Crystal record: Th4N4Br3Cl (I4mm)

Th4N4Br3Cl was built from ThNCl (P4/nmm) by replacing 75% of the Cl by Br in an ordered pattern.

r2SCAN: meta-GGA DFT (our DFT code), gave the structure
HSE06: hybrid DFT (VASP), at the r2SCAN geometry
PBEsol: plane-wave DFT (our DFT code), relaxed for itself
PET-MAD-S 1.6: machine-learned potential, relaxed for itself

Computing times, on virtual CPUs of a shared AMD EPYC server
Method | k-points | One run
r2SCAN (our DFT code) | 5×5×5 | 70 s on 1 CPU
PBEsol (our DFT code) | 5×5×5 | 39 s on 1 CPU
LAK (VASP) | 5×5×5 | not given
HSEsol (VASP) | 3×3×3 | not given
HSE06 (VASP) | 3×3×3 | not given
PET-MAD-S 1.6 | n/a | under 1 s on 1 CPU
One run is the wall time to compute the 12-atom cell from scratch, at fixed geometry with those k-points, plus any analysis of its bands, orbitals and charges, which differs between methods.

Spin-orbit coupling is left out of the properties listed below, though the crystal holds Th. The formation energy's elemental references include the Br2 molecule.

data_Th4N4Br3Cl
_symmetry_space_group_name_H-M 'I4mm'
_symmetry_Int_Tables_number 107
_cell_length_a 5.78
_cell_length_b 5.78
_cell_length_c 15.321
_cell_angle_alpha 90
_cell_angle_beta 90
_cell_angle_gamma 90
loop_
_atom_site_label
_atom_site_fract_x
_atom_site_fract_y
_atom_site_fract_z
N1 0.2497 0.2497 0.251
Br1 0 0.5 0.0662
Br2 0 0 0.4328
Cl1 0 0 0.9252
Th1 0 0.5 0.3267
Th2 0 0 0.6764
Th3 0 0 0.176

At 0 K, r2SCAN finds no imaginary vibration at the zone centre. Its r2SCAN energy of mixing from ThNCl and ThNBr in the P4/nmm structure is +7 meV/atom.

Property | r2SCAN | HSE06 | PBEsol | PET-MAD-S 1.6
Band gap (eV) | 2.95 | 3.75 | 2.34 | n/a
Formation energy (eV/atom) | −2.332 | n/a | −2.124 | −2.350
Volume per atom (Å³) | 21.33 | n/a | 20.12 | 21.21
Mean static permittivity | 21.6 | n/a | 21.8 | n/a
Bulk modulus (GPa) | n/a | n/a | 69 | 56
Harmonic-mean electron mass (m_e) | 0.740 | n/a | 0.639 | n/a

In r2SCAN the gap is indirect; the valence edge is mainly N p; the conduction edge is mainly Th f and Th d.